Relaxed structures: Fe3Si

One point defect at a time was put into Fe3Si: Fe-on-Si antisite; Fe vacancy (next to 8 Fe). The perfect cell has 32 atoms. Its lattice was held, and the atoms relaxed.

Fe3Si (Fm-3m), spin-polarized, relaxed in LDA (VASP):
{"group": "Fm-3m", "cell": {"a": 5.469}, "sites": [["Fe", "4b", 0, 0, 0.5], ["Fe", "8c", 0.25, 0.25, 0.25], ["Si", "4a", 0, 0, 0]]}

A neutral Fe-on-Si antisite in Fe3Si (Fm-3m), 32-atom cell, spin-polarized, relaxed in LDA (VASP):
{"group": "Fm-3m", "cell": {"a": 10.938}, "sites": [["Fe", "4a", 0, 0, 0], ["Fe", "8c", 0.25, 0.25, 0.25], ["Fe", "24e", 0, 0, 0.2489], ["Fe", "32f", 0.1249, 0.1249, 0.3751], ["Fe", "32f", 0.1251, 0.1251, 0.1251], ["Si", "4b", 0, 0, 0.5], ["Si", "24d", 0, 0.25, 0.25]]}

A neutral Fe vacancy (next to 8 Fe) in Fe3Si (Fm-3m), 32-atom cell, spin-polarized, relaxed in LDA (VASP):
{"group": "Fm-3m", "cell": {"a": 10.938}, "sites": [["Fe", "4a", 0, 0, 0], ["Fe", "24d", 0, 0.25, 0.25], ["Fe", "32f", 0.125, 0.125, 0.375], ["Fe", "32f", 0.1251, 0.1251, 0.1251], ["Si", "8c", 0.25, 0.25, 0.25], ["Si", "24e", 0, 0, 0.2529]]}
